Relaxed structures: VPtTe4

Biaxial strain was applied to VPtTe4 in the (100) plane. Positive strain is tensile. Indices refer to the conventional cell of the ordered crystal (P2/m). On the hexagonal axes of the simpler crystal in which V and Pt aren't told apart, (100) is of the type {0001}. The atoms and the rest of the lattice relaxed, so that the only stress is the imposed one.

VPtTe4 (P2/m), -3% biaxial strain in the (100) plane, spin-polarized, relaxed in PBE+D3(BJ) (GPAW):
{"group": "P2/m", "cell": {"a": 5.846, "b": 3.719, "c": 6.632, "beta": 90.75}, "sites": [["Pt", "1f", 0, 0.5, 0.5], ["Te", "2m", 0.2626, 0, 0.3316], ["Te", "2n", 0.2742, 0.5, 0.8362], ["V", "1a", 0, 0, 0]]}

VPtTe4 (P2/m), -1.5% biaxial strain in the (100) plane, spin-polarized, relaxed in PBE+D3(BJ) (GPAW):
{"group": "P2/m", "cell": {"a": 5.725, "b": 3.776, "c": 6.734, "beta": 90.81}, "sites": [["Pt", "1f", 0, 0.5, 0.5], ["Te", "2m", 0.2613, 0, 0.3323], ["Te", "2n", 0.2744, 0.5, 0.8356], ["V", "1a", 0, 0, 0]]}

VPtTe4 (P2/m), +1.5% biaxial strain in the (100) plane, spin-polarized, relaxed in PBE+D3(BJ) (GPAW):
{"group": "P2/m", "cell": {"a": 5.522, "b": 3.892, "c": 6.94, "beta": 90.68}, "sites": [["Pt", "1f", 0, 0.5, 0.5], ["Te", "2m", 0.2583, 0, 0.3332], ["Te", "2n", 0.2728, 0.5, 0.8331], ["V", "1a", 0, 0, 0]]}

VPtTe4 (P2/m), +3% biaxial strain in the (100) plane, spin-polarized, relaxed in PBE+D3(BJ) (GPAW):
{"group": "P2/m", "cell": {"a": 5.428, "b": 3.949, "c": 7.042, "beta": 90.62}, "sites": [["Pt", "1f", 0, 0.5, 0.5], ["Te", "2m", 0.2566, 0, 0.334], ["Te", "2n", 0.2711, 0.5, 0.8318], ["V", "1a", 0, 0, 0]]}

VPtTe4 (P2/m), +3% biaxial strain in the (100) plane, other dimensions held, spin-polarized, relaxed in PBE+D3(BJ) (GPAW):
{"group": "P2/m", "cell": {"a": 5.619, "b": 3.949, "c": 7.042, "beta": 90.77}, "sites": [["Pt", "1f", 0, 0.5, 0.5], ["Te", "2m", 0.2509, 0, 0.3347], ["Te", "2n", 0.2657, 0.5, 0.8319], ["V", "1a", 0, 0, 0]]}
